Relaxed structures: SiSn

Films of SiSn with (10-10) faces were cut to different thicknesses. Hydrogen caps every broken bond. The in-plane lattice was held at the bulk's, and all atoms relaxed.

The (10-10) surface of SiSn (P-3m1), 3.7 Å film, hydrogen-capped, relaxed in HSE06 (VASP):
16
Lattice="4.2377 0 0 0 13.8802 0 0 0 18.7392" pbc="T T F"
H 0 1.506 6.506
H 0 5.144 6.768
H 2.119 8.914 7.801
Sn 0 2.052 8.132
H 2.119 12.17 8.057
Si 0 4.642 8.172
Si 2.119 1.162 9.295
Sn 2.119 5.542 9.321
Sn 2.119 8.338 9.418
Si 2.119 12.718 9.444
Si 0 9.238 10.568
Sn 0 11.828 10.607
H 2.119 1.71 10.682
H 2.119 4.967 10.938
H 0 8.736 11.971
H 0 12.375 12.233

The (10-10) surface of SiSn (P-3m1), 3.7 Å film, hydrogen-capped, relaxed in PBEsol (GPAW):
16
Lattice="4.2291 0 0 0 13.8531 0 0 0 18.7392" pbc="T T F"
H 0 1.494 6.508
H 0 5.144 6.751
H 2.115 8.901 7.799
H 2.115 12.139 8.036
Sn 0 2.051 8.139
Si 0 4.636 8.17
Si 2.115 1.163 9.3
Sn 2.115 5.534 9.317
Sn 2.115 8.319 9.422
Si 2.115 12.69 9.439
Si 0 9.217 10.569
Sn 0 11.802 10.6
H 2.115 1.714 10.703
H 2.115 4.952 10.941
H 0 8.709 11.988
H 0 12.359 12.231

The (10-10) surface of SiSn (P-3m1), 3.7 Å film, hydrogen-capped, relaxed in r2SCAN (VASP):
16
Lattice="4.2436 0 0 0 13.9162 0 0 0 18.7392" pbc="T T F"
H 0 1.502 6.524
H 0 5.15 6.769
H 2.122 8.932 7.797
H 2.122 12.221 8.037
Sn 0 2.059 8.15
Si 0 4.652 8.174
Si 2.122 1.162 9.311
Sn 2.122 5.558 9.321
Sn 2.122 8.359 9.419
Si 2.122 12.754 9.429
Si 0 9.264 10.565
Sn 0 11.857 10.589
H 2.122 1.695 10.703
H 2.122 4.984 10.942
H 0 8.766 11.97
H 0 12.414 12.215

The (10-10) surface of SiSn (P-3m1), 7.3 Å film, hydrogen-capped, relaxed in HSE06 (VASP):
24
Lattice="4.2377 0 0 0 13.8802 0 0 0 22.4034" pbc="T T F"
H 0 1.496 6.542
H 0 5.136 6.778
H 2.119 8.92 7.789
H 2.119 12.188 8.014
Sn 0 2.053 8.168
Si 0 4.648 8.188
Si 2.119 1.172 9.362
Sn 2.119 5.538 9.367
Sn 2.119 8.354 9.414
Si 2.119 12.718 9.41
Si 0 9.231 10.609
Sn 0 11.839 10.604
Sn 2.119 2.041 11.8
Si 2.119 4.649 11.795
Si 0 1.162 12.993
Sn 0 5.527 12.989
Sn 0 8.342 13.037
Si 0 12.708 13.041
Si 2.119 9.232 14.215
Sn 2.119 11.827 14.235
H 0 1.692 14.389
H 0 4.96 14.614
H 2.119 8.744 15.626
H 2.119 12.384 15.862

The (10-10) surface of SiSn (P-3m1), 7.3 Å film, hydrogen-capped, relaxed in PBEsol (GPAW):
24
Lattice="4.2291 0 0 0 13.8531 0 0 0 22.4034" pbc="T T F"
H 0 1.497 6.536
H 0 5.135 6.764
H 2.115 8.922 7.795
H 2.115 12.131 8.01
Sn 0 2.054 8.173
Si 0 4.645 8.192
Si 2.115 1.166 9.358
Sn 2.115 5.538 9.366
Sn 2.115 8.341 9.425
Si 2.115 12.684 9.415
Si 0 9.212 10.62
Sn 0 11.816 10.616
Sn 2.115 2.037 11.788
Si 2.115 4.641 11.783
Si 0 1.169 12.988
Sn 0 5.512 12.978
Sn 0 8.315 13.037
Si 0 12.687 13.046
Si 2.115 9.208 14.212
Sn 2.115 11.799 14.231
H 0 1.722 14.394
H 0 4.931 14.609
H 2.115 8.718 15.639
H 2.115 12.356 15.867

The (10-10) surface of SiSn (P-3m1), 7.3 Å film, hydrogen-capped, relaxed in r2SCAN (VASP):
24
Lattice="4.2436 0 0 0 13.9162 0 0 0 22.4034" pbc="T T F"
H 0 1.502 6.539
H 0 5.15 6.776
H 2.122 8.939 7.784
H 2.122 12.225 8.008
Sn 0 2.061 8.169
Si 0 4.66 8.185
Si 2.122 1.172 9.362
Sn 2.122 5.553 9.366
Sn 2.122 8.374 9.414
Si 2.122 12.754 9.404
Si 0 9.256 10.607
Sn 0 11.869 10.6
Sn 2.122 2.047 11.803
Si 2.122 4.66 11.796
Si 0 1.162 12.999
Sn 0 5.542 12.99
Sn 0 8.363 13.037
Si 0 12.744 13.041
Si 2.122 9.256 14.218
Sn 2.122 11.855 14.234
H 0 1.692 14.395
H 0 4.977 14.619
H 2.122 8.767 15.628
H 2.122 12.414 15.864

The (10-10) surface of SiSn (P-3m1), 11.0 Å film, hydrogen-capped, relaxed in HSE06 (VASP):
32
Lattice="4.2377 0 0 0 13.8802 0 0 0 26.0675" pbc="T T F"
H 0 1.498 6.54
H 0 5.142 6.783
H 2.119 8.907 7.783
H 2.119 12.195 8.006
Sn 0 2.055 8.167
Si 0 4.649 8.191
Si 2.119 1.174 9.362
Sn 2.119 5.536 9.373
Sn 2.119 8.348 9.411
Si 2.119 12.72 9.404
Si 0 9.232 10.599
Sn 0 11.838 10.597
Sn 2.119 2.042 11.807
Si 2.119 4.656 11.808
Si 0 1.17 13.031
Sn 0 5.524 13.031
Sn 0 8.356 13.037
Si 0 12.71 13.037
Si 2.119 9.224 14.259
Sn 2.119 11.839 14.261
Sn 0 2.042 15.47
Si 0 4.648 15.468
Si 2.119 1.16 16.663
Sn 2.119 5.532 16.657
Sn 2.119 8.345 16.694
Si 2.119 12.706 16.706
Si 0 9.232 17.876
Sn 0 11.825 17.901
H 2.119 1.685 18.062
H 2.119 4.973 18.285
H 0 8.738 19.285
H 0 12.382 19.528

The (10-10) surface of SiSn (P-3m1), 11.0 Å film, hydrogen-capped, relaxed in PBEsol (GPAW):
32
Lattice="4.2291 0 0 0 13.8531 0 0 0 26.0675" pbc="T T F"
H 0 1.492 6.548
H 0 5.144 6.782
H 2.115 8.893 7.782
H 2.115 12.156 7.996
Sn 0 2.055 8.182
Si 0 4.644 8.206
Si 2.115 1.173 9.372
Sn 2.115 5.531 9.386
Sn 2.115 8.331 9.419
Si 2.115 12.691 9.409
Si 0 9.213 10.605
Sn 0 11.814 10.602
Sn 2.115 2.039 11.811
Si 2.115 4.649 11.813
Si 0 1.169 13.032
Sn 0 5.517 13.032
Sn 0 8.336 13.036
Si 0 12.684 13.036
Si 2.115 9.204 14.255
Sn 2.115 11.814 14.256
Sn 0 2.039 15.465
Si 0 4.64 15.462
Sn 2.115 5.522 16.648
Si 2.115 1.162 16.659
Sn 2.115 8.323 16.682
Si 2.115 12.68 16.696
Si 0 9.209 17.862
Sn 0 11.798 17.885
H 2.115 1.697 18.071
H 2.115 4.96 18.286
H 0 8.709 19.286
H 0 12.361 19.52

The (10-10) surface of SiSn (P-3m1), 11.0 Å film, hydrogen-capped, relaxed in r2SCAN (VASP):
32
Lattice="4.2436 0 0 0 13.9162 0 0 0 26.0675" pbc="T T F"
H 0 1.503 6.541
H 0 5.155 6.782
H 2.122 8.927 7.775
H 2.122 12.235 7.997
Sn 0 2.063 8.171
Si 0 4.661 8.19
Si 2.122 1.175 9.363
Sn 2.122 5.551 9.373
Sn 2.122 8.37 9.408
Si 2.122 12.758 9.396
Si 0 9.259 10.595
Sn 0 11.87 10.589
Sn 2.122 2.047 11.81
Si 2.122 4.667 11.809
Si 0 1.17 13.035
Sn 0 5.538 13.033
Sn 0 8.378 13.034
Si 0 12.747 13.032
Si 2.122 9.249 14.258
Sn 2.122 11.869 14.257
Sn 0 2.046 15.478
Si 0 4.657 15.473
Si 2.122 1.159 16.672
Sn 2.122 5.546 16.66
Sn 2.122 8.365 16.694
Si 2.122 12.741 16.705
Si 0 9.255 17.877
Sn 0 11.853 17.897
H 2.122 1.681 18.071
H 2.122 4.989 18.293
H 0 8.761 19.286
H 0 12.413 19.527

The (10-10) surface of SiSn (P-3m1), 14.7 Å film, hydrogen-capped, relaxed in HSE06 (VASP):
40
Lattice="4.2377 0 0 0 13.8802 0 0 0 29.7317" pbc="T T F"
H 0 1.5 6.538
H 0 5.145 6.786
H 2.119 8.905 7.779
H 2.119 12.196 8.003
Sn 0 2.056 8.165
Si 0 4.649 8.194
Si 2.119 1.174 9.36
Sn 2.119 5.536 9.376
Sn 2.119 8.349 9.408
Si 2.119 12.72 9.402
Si 0 9.232 10.597
Sn 0 11.839 10.595
Sn 2.119 2.042 11.806
Si 2.119 4.655 11.81
Si 0 1.171 13.029
Sn 0 5.523 13.033
Sn 0 8.353 13.035
Si 0 12.711 13.035
Si 2.119 9.224 14.254
Sn 2.119 11.837 14.256
Sn 0 2.043 15.475
Si 0 4.656 15.478
Si 2.119 1.169 16.697
Sn 2.119 5.527 16.697
Sn 2.119 8.357 16.699
Si 2.119 12.71 16.702
Si 0 9.225 17.922
Sn 0 11.838 17.926
Sn 2.119 2.041 19.137
Si 2.119 4.648 19.135
Si 0 1.16 20.33
Sn 0 5.531 20.323
Sn 0 8.344 20.356
Si 0 12.706 20.372
Si 2.119 9.231 21.538
Sn 2.119 11.825 21.566
H 0 1.684 21.728
H 0 4.975 21.953
H 2.119 8.735 22.946
H 2.119 12.38 23.194

The (10-10) surface of SiSn (P-3m1), 14.7 Å film, hydrogen-capped, relaxed in PBEsol (GPAW):
40
Lattice="4.2291 0 0 0 13.8531 0 0 0 29.7317" pbc="T T F"
H 0 1.494 6.548
H 0 5.146 6.787
H 2.115 8.891 7.785
H 2.115 12.155 7.996
Sn 0 2.055 8.184
Si 0 4.643 8.21
Si 2.115 1.171 9.372
Sn 2.115 5.53 9.39
Sn 2.115 8.331 9.423
Si 2.115 12.69 9.409
Si 0 9.212 10.609
Sn 0 11.814 10.604
Sn 2.115 2.038 11.813
Si 2.115 4.647 11.817
Si 0 1.171 13.035
Sn 0 5.513 13.038
Sn 0 8.331 13.039
Si 0 12.685 13.038
Si 2.115 9.203 14.254
Sn 2.115 11.811 14.256
Sn 0 2.042 15.476
Si 0 4.651 15.478
Si 2.115 1.168 16.694
Sn 2.115 5.522 16.693
Sn 2.115 8.34 16.694
Si 2.115 12.682 16.696
Si 0 9.206 17.915
Sn 0 11.816 17.919
Sn 2.115 2.039 19.128
Si 2.115 4.641 19.123
Si 0 1.163 20.323
Sn 0 5.522 20.309
Sn 0 8.323 20.342
Si 0 12.682 20.359
Si 2.115 9.21 21.522
Sn 2.115 11.799 21.548
H 0 1.698 21.735
H 0 4.962 21.947
H 2.115 8.707 22.945
H 2.115 12.359 23.183

The (10-10) surface of SiSn (P-3m1), 14.7 Å film, hydrogen-capped, relaxed in r2SCAN (VASP):
40
Lattice="4.2436 0 0 0 13.9162 0 0 0 29.7317" pbc="T T F"
H 0 1.505 6.537
H 0 5.155 6.782
H 2.122 8.926 7.774
H 2.122 12.234 7.993
Sn 0 2.063 8.168
Si 0 4.661 8.19
Si 2.122 1.173 9.359
Sn 2.122 5.551 9.373
Sn 2.122 8.37 9.408
Si 2.122 12.756 9.393
Si 0 9.26 10.594
Sn 0 11.87 10.587
Sn 2.122 2.046 11.807
Si 2.122 4.666 11.808
Si 0 1.17 13.031
Sn 0 5.537 13.032
Sn 0 8.375 13.033
Si 0 12.747 13.03
Si 2.122 9.25 14.252
Sn 2.122 11.868 14.252
Sn 0 2.048 15.48
Si 0 4.667 15.479
Si 2.122 1.169 16.702
Sn 2.122 5.541 16.699
Sn 2.122 8.379 16.699
Si 2.122 12.746 16.7
Si 0 9.251 17.923
Sn 0 11.87 17.924
Sn 2.122 2.046 19.145
Si 2.122 4.657 19.138
Si 0 1.16 20.339
Sn 0 5.546 20.324
Sn 0 8.365 20.359
Si 0 12.743 20.373
Si 2.122 9.256 21.542
Sn 2.122 11.854 21.564
H 0 1.682 21.738
H 0 4.99 21.957
H 2.122 8.761 22.95
H 2.122 12.412 23.195
